Computed properties of SrSi7P10 (P1)

The starting structure is a calculated one from the Open Quantum Materials Database.

Method
Structure relaxed by r2SCAN in our DFT code. Relaxed separately: PBEsol (our DFT code) and the machine-learned potential PET-OMat-S+D3(BJ).

Computing times, on virtual CPUs of a shared AMD EPYC server
Method | k-points | One run
r2SCAN (our DFT code) | 4×3×3 | 1.9 min on 1 CPU
r2SCAN (VASP) | 4×3×3 | not given
PBEsol (our DFT code) | 4×3×3 | 58 s on 1 CPU
LAK (VASP) | 4×3×3 | not given
LMBJ (VASP) | 4×3×3 | not given
HSE06 (our DFT code) | 2×2×2 | 81 s on 1 CPU
PET-OMat-S+D3(BJ) | n/a | under 1 s on 1 CPU
One run is the wall time to compute the 18-atom cell from scratch, at fixed geometry with those k-points, plus any analysis of its bands, orbitals and charges, which differs between methods. Semilocal runs correct the energies, forces and stresses of HSE06 (our DFT code) for a coarse k-mesh, and a single run's time leaves them out.

The formation energy's elemental references include orthorhombic P.

Structure
The crystal is triclinic, P1 (No. 1), with a = 6.184 Å, b = 8.093 Å, c = 8.195 Å, α = 106.8°, β = 99.1°, γ = 105.2°. Its sites are Si (0.043, 0.823, 0.448), (0.234, 0.583, 0.086), (0.420, 0.296, 0.741), (0.487, 0.638, 0.522), (0.570, 0.009, 0.363), (0.666, 0.380, 0.171), (0.950, 0.461, 0.620); P (0.103, 0.351, 0.818), (0.213, 0.725, 0.646), (0.280, 0.092, 0.457), (0.351, 0.427, 0.251), (0.443, 0.846, 0.081), (0.546, 0.161, 0.914), (0.672, 0.555, 0.728), (0.758, 0.904, 0.558), (0.839, 0.252, 0.347), (0.916, 0.639, 0.164); Sr (0.000, 0.003, 0.001). Si has 4 P at 2.19 to 2.31 Å.

Stability
At 0 K, PBEsol finds no imaginary vibration at the zone centre.

Properties
Property | Method and value
Formation energy (eV/atom) | r2SCAN gives −0.339, PBEsol gives −0.291, PET-OMat-S+D3(BJ) gives −0.300
Bulk modulus (GPa) | PBEsol gives 55, PET-OMat-S+D3(BJ) gives 57
Shear modulus (GPa) | PBEsol gives 33, PET-OMat-S+D3(BJ) gives 39